Relaxed structures: NbSbO5

One point defect at a time was put into NbSbO5: O vacancy (next to 1 Nb and 2 Sb); O vacancy (next to 2 Sb). The perfect cell has 28 atoms. Its lattice was held, and the atoms relaxed.

A neutral O vacancy (next to 1 Nb and 2 Sb) in NbSbO5 (Cc), 28-atom cell, relaxed in PBE (Quantum ESPRESSO):
27
Lattice="-6.5511 -2.4465 -0.1128 1.3336 4.893 -5.3535 1.3336 -4.893 -5.3535" pbc="T T T"
O -1.338 -1.935 -10.208
Nb 0.454 -1.255 -9.482
O 2.12 -0.469 -9.404
O -0.519 0.369 -8.779
O -3.105 -0.456 -8.273
O 0.271 -2.239 -7.929
Nb 0.124 -3.862 -6.816
Nb -0.049 1.173 -6.812
O -4.832 -1.895 -6.744
Sb -3.162 -0.857 -6.367
O -1.194 -0.365 -6.085
O -3.785 -4.481 -5.752
O -3.915 0.63 -5.484
O -0.162 -2.773 -5.353
O -0.185 2.138 -5.285
O -2.708 -2.077 -4.826
O -5.5 -3.02 -4.154
Nb -0.687 -1.243 -4.139
Sb -3.666 -3.751 -3.951
Sb -3.877 1.391 -3.639
O -1.642 0.227 -3.353
O -4.561 -0.435 -3.045
O -0.768 -2.257 -2.597
O -3.36 -2.851 -2.132
O -6.075 -2.06 -1.427
Sb -4.279 -1.177 -1.301
O -2.454 -0.348 -0.817

A neutral O vacancy (next to 2 Sb) in NbSbO5 (Cc), 28-atom cell, relaxed in PBE (Quantum ESPRESSO):
27
Lattice="-6.5511 -2.4465 -0.1128 1.3336 4.893 -5.3535 1.3336 -4.893 -5.3535" pbc="T T T"
Nb 0.651 -1.165 -9.496
O -4.131 -3.04 -9.401
O -0.457 0.32 -8.778
O -3.164 -0.455 -8.339
O 0.486 -2.21 -7.986
O -2.115 -2.886 -7.461
Nb -0.052 -3.711 -6.763
Nb -0.12 1.167 -6.792
O 1.635 0.513 -6.698
Sb -3.059 -1.223 -6.553
O -1.204 -0.39 -6.06
O -1.056 -5.213 -6.02
O -3.88 -4.468 -5.643
O -3.911 0.31 -5.573
O -0.152 -2.684 -5.219
O -0.192 2.138 -5.243
O -2.681 2.954 -4.886
O -2.759 -2.082 -4.734
Nb -0.715 -1.203 -4.1
O -5.559 -2.924 -4.049
Sb -3.533 1.426 -4.049
Sb -3.691 -3.755 -3.876
O -1.937 0.341 -3.385
O -0.855 -2.166 -2.561
O -3.338 -2.954 -2.09
Sb -4.369 -0.997 -1.438
O 0.283 0.483 -1.288
